Relaxed structures: Sr2FeAuO6

Films of Sr2FeAuO6 with (11-20) faces were cut to different thicknesses. Each has the bulk's composition, and bare surfaces. The in-plane lattice was held at the bulk's, and all atoms relaxed.

The (11-20) surface of Sr2FeAuO6 (R-3), 5.6 Å film, spin-polarized, not the ground state, relaxed in r2SCAN:
20
Lattice="5.54 0.0261 0 -0.2101 7.8929 0 0 0 18.4345" pbc="T T F"
O 1.402 0.014 6.711
O 4.317 3.726 6.876
Sr 0.06 5.858 7.154
O 3.037 5.842 7.269
Sr 0.201 1.883 7.753
Au 2.759 7.788 7.845
Fe 3.013 4.126 7.897
O 1.305 4.067 8.106
O 2.765 1.826 8.264
O 4.541 7.594 8.819
O 3.454 4.285 9.615
O 5.44 2.159 10.17
O 1.15 7.785 10.329
Fe 4.982 7.753 10.538
Au 5.236 4.09 10.589
Sr 2.464 2.076 10.682
O 4.958 6.036 11.166
Sr 2.395 5.995 11.28
O 3.888 0.26 11.559
O 1.263 3.945 11.724

The (11-20) surface of Sr2FeAuO6 (R-3), 5.6 Å film, spin-polarized, not the ground state, relaxed in PBEsol:
20
Lattice="5.4791 -0.0003 0 -0.2451 7.8311 0 0 0 18.4345" pbc="T T F"
O 1.395 0.017 6.707
O 4.228 3.66 6.844
Sr 0.045 5.813 7.169
O 3.005 5.775 7.286
Sr 0.2 1.863 7.746
Au 2.718 7.727 7.834
Fe 2.969 4.011 7.922
O 1.255 4.025 8.128
O 2.731 1.857 8.27
O 4.492 7.524 8.791
O 3.359 4.222 9.643
O 5.365 2.058 10.165
O 1.116 7.722 10.306
Fe 4.882 7.735 10.512
Au 5.133 4.02 10.6
Sr 2.417 2.052 10.688
O 4.846 5.971 11.148
Sr 2.327 5.934 11.266
O 3.868 0.255 11.591
O 1.222 3.899 11.727

The (11-20) surface of Sr2FeAuO6 (R-3), 8.4 Å film, spin-polarized, not the ground state, relaxed in r2SCAN:
30
Lattice="5.54 0.0261 0 -0.2101 7.8929 0 0 0 21.2349" pbc="T T F"
O 1.314 7.858 6.603
O 4.517 3.725 6.816
O 3.142 5.796 7.288
Sr 0.181 5.844 7.393
Sr 0.337 1.848 7.722
Au 2.916 7.798 7.693
Fe 3.164 3.957 7.831
O 2.909 1.907 8.02
O 1.477 4.024 8.296
O 4.578 7.658 8.777
O 3.777 4.105 9.524
O 1.333 7.742 9.806
O 0.088 1.969 10.203
Sr 2.7 1.957 10.501
Fe 0 0 10.617
Au -0.105 3.946 10.617
Sr 2.63 5.962 10.734
O 5.242 5.95 11.032
O 3.997 0.177 11.429
O 1.553 3.814 11.711
O 0.752 0.261 12.458
O 3.853 3.895 12.939
O 2.421 6.012 13.215
Fe 2.166 3.962 13.404
Au 2.414 0.121 13.542
Sr 4.993 6.071 13.513
Sr 5.149 2.075 13.842
O 2.188 2.123 13.946
O 0.813 4.194 14.419
O 4.016 0.061 14.632

The (11-20) surface of Sr2FeAuO6 (R-3), 8.4 Å film, spin-polarized, not the ground state, relaxed in PBEsol:
30
Lattice="5.4791 -0.0003 0 -0.2451 7.8311 0 0 0 21.2349" pbc="T T F"
O 1.284 7.771 6.6
O 4.43 3.637 6.811
O 3.123 5.707 7.302
Sr 0.171 5.806 7.347
Sr 0.34 1.769 7.689
Au 2.862 7.696 7.736
Fe 3.121 3.881 7.859
O 2.863 1.875 8.056
O 1.423 3.964 8.254
O 4.533 7.513 8.847
O 3.693 4.058 9.539
O 1.304 7.668 9.829
O 0.063 1.944 10.139
Sr 2.647 1.918 10.5
Fe 0 0 10.617
Au -0.123 3.916 10.617
Sr 2.586 5.913 10.735
O 5.171 5.886 11.096
O 3.93 0.163 11.406
O 1.541 3.773 11.696
O 0.701 0.318 12.387
O 3.811 3.867 12.981
O 2.371 5.955 13.179
Fe 2.113 3.949 13.376
Au 2.372 0.135 13.499
Sr 4.894 6.062 13.546
Sr 5.063 2.025 13.888
O 2.111 2.124 13.933
O 0.804 4.193 14.424
O 3.95 0.059 14.635

The (11-20) surface of Sr2FeAuO6 (R-3), 11.2 Å film, spin-polarized, not the ground state, relaxed in r2SCAN:
40
Lattice="5.54 0.0261 0 -0.2101 7.8929 0 0 0 24.0353" pbc="T T F"
O 1.136 0.033 6.671
O 4.194 3.933 6.915
Au 2.581 7.904 7.698
O 2.528 5.844 7.786
Sr -0.096 5.99 7.789
Sr 0.013 1.886 7.85
Fe 2.873 3.972 7.945
O 2.615 2.06 7.975
O 1.072 4.038 8.915
O 4.168 7.791 9.036
O 3.781 4.061 9.58
O 1.167 7.834 9.64
O 5.425 1.978 10.415
Sr 2.714 1.94 10.559
Au -0.065 3.939 10.634
Sr 2.594 5.979 10.59
Fe 5.308 7.893 10.644
O 5.38 5.971 10.875
O 3.877 0.118 11.733
O 1.63 3.812 11.737
O 1.035 0.148 12.298
O 4.328 3.868 12.302
O 2.615 5.908 13.16
Au 2.73 0.02 13.402
Fe 2.686 3.985 13.392
Sr -0.139 5.874 13.445
Sr -0.049 2.019 13.476
O 2.78 2.007 13.62
O 1.288 4.018 14.396
O 4.214 7.817 14.455
O 3.827 4.088 15
O 1.383 7.814 15.12
O 0.05 1.9 16.06
Fe 5.122 7.906 16.09
Sr 2.652 2.073 16.185
Sr 2.551 5.862 16.247
O -0.073 6.009 16.249
Au 5.414 3.975 16.337
O 4.011 0.053 17.12
O 1.529 3.927 17.365

The (11-20) surface of Sr2FeAuO6 (R-3), 11.2 Å film, spin-polarized, not the ground state, relaxed in PBEsol:
40
Lattice="5.4791 -0.0003 0 -0.2451 7.8311 0 0 0 24.0353" pbc="T T F"
O 0.92 7.815 6.682
O 4.149 3.806 6.912
O 2.493 5.719 7.717
Sr -0.078 5.862 7.747
Au 2.561 7.779 7.725
Sr 0.034 1.814 7.84
O 2.589 1.981 8.01
Fe 2.848 3.89 7.971
O 1.082 3.937 8.899
O 4.151 7.552 9.032
O 3.738 4.007 9.534
O 1.166 7.726 9.685
O 5.284 1.822 10.341
Sr 2.688 1.881 10.535
Sr 2.579 5.887 10.587
Au -0.043 3.886 10.652
Fe 5.228 7.801 10.654
O 5.289 5.959 10.947
O 3.794 0.081 11.698
O 1.68 3.662 11.8
O 0.937 0.254 12.235
O 4.302 3.834 12.337
O 2.562 5.787 13.089
Au 2.66 0.03 13.383
Fe 2.622 3.945 13.382
Sr 5.271 5.859 13.448
Sr 5.408 2.034 13.5
O 2.812 2.093 13.694
O 1.205 4.02 14.35
O 4.113 7.739 14.502
O 3.7 4.194 15.003
O 1.289 7.809 15.136
O 0.028 1.935 16.025
Fe 5.248 0.025 16.064
Sr 2.583 2.101 16.195
Au 5.29 3.967 16.31
Sr 2.45 5.885 16.288
O -0.121 6.027 16.318
O 3.947 0.109 17.123
O 1.452 3.932 17.353
